Relaxed structures: Al4N3P

Films of Al4N3P with (11-20) faces were cut to different thicknesses. Each has the bulk's composition, and bare surfaces. Indices refer to the conventional cell of the ordered crystal (P3m1). The in-plane lattice was held at the bulk's, and all atoms relaxed.

The (11-20) surface of Al4N3P (P3m1), 4.9 Å film, relaxed in r2SCAN (VASP):
24
Lattice="10.7561 0 0 0 5.6633 0 0 0 16.2654" pbc="T T F"
P 0.647 2.596 5.923
Al 10.386 4.564 6.439
N 6.099 2.872 6.643
N 3.611 4.703 6.646
N 8.6 4.672 6.626
Al 2.796 3.09 6.73
Al 7.873 3.025 6.774
Al 5.386 4.531 6.775
N 6.074 0.046 8.133
Al 8.032 0.02 8.133
Al 3.082 0.064 8.133
Al 5.461 1.9 8.133
N 8.612 1.891 8.133
N 3.491 1.952 8.133
Al 10.531 2.018 8.133
P 0.74 5.622 8.133
Al 7.873 3.025 9.491
Al 2.796 3.09 9.535
Al 5.386 4.531 9.491
N 6.099 2.872 9.623
N 3.611 4.703 9.619
N 8.6 4.672 9.639
Al 10.386 4.564 9.826
P 0.647 2.596 10.342

The (11-20) surface of Al4N3P (P3m1), 6.5 Å film, relaxed in r2SCAN (VASP):
32
Lattice="10.7561 0 0 0 5.6633 0 0 0 17.8981" pbc="T T F"
P 0.659 2.614 5.754
Al 10.421 4.532 6.434
N 6.102 2.903 6.688
N 8.646 4.652 6.699
Al 2.722 3.06 6.828
N 3.577 4.647 6.762
Al 7.857 3.047 6.859
Al 5.346 4.516 6.896
Al 10.458 1.976 7.862
Al 8.017 0.028 8.102
Al 3.05 0.073 8.131
N 3.538 1.928 8.109
Al 5.466 1.884 8.078
N 8.573 1.883 8.119
P 0.713 5.637 8.111
N 6.069 0.038 8.16
N 6.069 2.87 9.739
P 0.713 2.806 9.788
Al 3.05 2.905 9.768
Al 8.017 2.859 9.797
Al 5.466 4.716 9.82
N 8.573 4.714 9.779
N 3.538 4.759 9.789
Al 10.458 4.808 10.037
Al 7.857 0.215 11.039
Al 5.346 1.684 11.002
Al 2.722 0.228 11.07
N 3.577 1.816 11.136
N 6.102 0.072 11.21
N 8.646 1.82 11.199
Al 10.421 1.701 11.464
P 0.659 5.445 12.144

The (11-20) surface of Al4N3P (P3m1), 8.2 Å film, relaxed in r2SCAN (VASP):
40
Lattice="10.7561 0 0 0 5.6633 0 0 0 19.5308" pbc="T T F"
P 0.651 2.6 5.721
Al 10.382 4.526 6.326
N 6.091 2.886 6.731
N 8.62 4.649 6.694
N 3.575 4.633 6.779
Al 7.845 3.039 6.877
Al 2.705 3.053 6.853
Al 5.34 4.506 6.907
Al 10.467 1.976 7.844
P 0.723 5.641 7.933
Al 8.003 0.022 8.123
Al 5.462 1.885 8.148
N 6.072 0.042 8.175
Al 3.049 0.052 8.171
N 3.53 1.915 8.172
N 8.578 1.88 8.154
P 0.695 2.802 9.765
N 6.051 2.832 9.765
Al 7.994 2.835 9.765
Al 3.078 2.907 9.765
Al 5.527 4.738 9.765
N 8.498 4.739 9.765
N 3.608 4.779 9.765
Al 10.392 4.798 9.765
N 6.072 0.042 11.356
Al 8.003 0.022 11.407
Al 3.049 0.052 11.36
N 3.53 1.915 11.359
Al 5.462 1.885 11.383
N 8.578 1.88 11.377
P 0.723 5.641 11.598
Al 10.467 1.976 11.687
Al 5.34 4.506 12.624
Al 7.845 3.039 12.654
Al 2.705 3.053 12.678
N 6.091 2.886 12.8
N 3.575 4.633 12.752
N 8.62 4.649 12.837
Al 10.382 4.526 13.204
P 0.651 2.6 13.809
